Relaxed structures: Fe4Sb4Se3S

Hydrostatic pressure was applied to Fe4Sb4Se3S. The atoms and the lattice relaxed at each pressure.

Fe4Sb4Se3S (P1), relaxed in r2SCAN (VASP):
12
Lattice="6.1565 -0.0176 0.0459 -0.0169 6.0524 0.0157 -2.4596 0.022 5.6455" pbc="T T T"
Sb 1.845 2.223 0.751
Se 4.824 0.821 1.014
Fe 0.753 5.947 1.184
Fe 4.172 2.986 1.727
S 0.059 3.856 1.876
Sb 3.013 5.205 2.161
Sb 0.662 0.844 3.547
Se 3.611 2.191 3.839
Fe -0.425 3.111 3.933
Fe 2.909 0.057 4.542
Se -1.148 5.23 4.694
Sb 1.805 3.869 4.976

Fe4Sb4Se3S (P1), at 5 GPa, relaxed in r2SCAN (VASP):
12
Lattice="6.0803 -0.0178 0.0339 -0.0171 5.9807 0.0161 -2.4397 0.0225 5.5745" pbc="T T T"
Sb 1.818 2.193 0.738
Se 4.755 0.816 0.996
Fe 0.741 5.875 1.166
Fe 4.116 2.949 1.697
S 0.06 3.818 1.846
Sb 2.972 5.139 2.127
Sb 0.647 0.839 3.499
Se 3.554 2.161 3.784
Fe -0.426 3.075 3.88
Fe 2.865 0.057 4.478
Se -1.136 5.164 4.63
Sb 1.775 3.826 4.906

Fe4Sb4Se3S (P1), at 5 GPa, relaxed in PBEsol (VASP):
12
Lattice="6.0448 -0.0205 0.002 -0.0199 5.9258 0.0165 -2.4544 0.0238 5.533" pbc="T T T"
Sb 1.802 2.163 0.722
Se 4.72 0.821 0.959
Fe 0.721 5.813 1.149
Fe 4.087 2.919 1.662
S 0.047 3.802 1.83
Sb 2.938 5.081 2.09
Sb 0.625 0.841 3.464
Se 3.513 2.126 3.727
Fe -0.446 3.05 3.839
Fe 2.83 0.058 4.423
Se -1.155 5.102 4.594
Sb 1.739 3.799 4.85

Fe4Sb4Se3S (P1), at 10 GPa, relaxed in r2SCAN (VASP):
12
Lattice="6.0178 -0.0185 0.0229 -0.0179 5.9201 0.0154 -2.4243 0.0221 5.5135" pbc="T T T"
Sb 1.797 2.168 0.727
Se 4.699 0.81 0.979
Fe 0.73 5.814 1.148
Fe 4.068 2.917 1.671
S 0.062 3.781 1.819
Sb 2.936 5.082 2.096
Sb 0.634 0.834 3.458
Se 3.506 2.136 3.738
Fe -0.427 3.045 3.834
Fe 2.828 0.057 4.422
Se -1.128 5.109 4.573
Sb 1.749 3.789 4.845

Fe4Sb4Se3S (P1), at 10 GPa, relaxed in PBEsol (VASP):
12
Lattice="5.984 -0.0208 -0.007 -0.0203 5.8723 0.0161 -2.438 0.0237 5.4748" pbc="T T T"
Sb 1.78 2.142 0.713
Se 4.665 0.815 0.944
Fe 0.712 5.76 1.134
Fe 4.042 2.891 1.638
S 0.049 3.771 1.806
Sb 2.906 5.032 2.061
Sb 0.613 0.836 3.425
Se 3.467 2.105 3.684
Fe -0.446 3.023 3.796
Fe 2.795 0.057 4.37
Se -1.145 5.054 4.541
Sb 1.716 3.766 4.792

Fe4Sb4Se3S (P1), at 20 GPa, relaxed in r2SCAN (VASP):
12
Lattice="5.9137 -0.0191 0.0059 -0.0185 5.824 0.0151 -2.3976 0.0221 5.4137" pbc="T T T"
Sb 1.761 2.129 0.709
Se 4.606 0.8 0.953
Fe 0.713 5.718 1.122
Fe 3.991 2.867 1.629
S 0.064 3.726 1.777
Sb 2.879 4.994 2.047
Sb 0.612 0.826 3.39
Se 3.428 2.097 3.662
Fe -0.429 2.996 3.759
Fe 2.767 0.057 4.331
Se -1.113 5.022 4.483
Sb 1.708 3.732 4.747

Fe4Sb4Se3S (P1), at 20 GPa, relaxed in PBEsol (VASP):
12
Lattice="5.8845 -0.0214 -0.0231 -0.0209 5.7851 0.0147 -2.4123 0.0226 5.3795" pbc="T T T"
Sb 1.744 2.108 0.697
Se 4.574 0.804 0.918
Fe 0.695 5.676 1.108
Fe 3.967 2.846 1.596
S 0.053 3.717 1.765
Sb 2.852 4.951 2.011
Sb 0.591 0.827 3.363
Se 3.392 2.07 3.61
Fe -0.447 2.977 3.726
Fe 2.737 0.055 4.282
Se -1.129 4.976 4.454
Sb 1.679 3.711 4.696
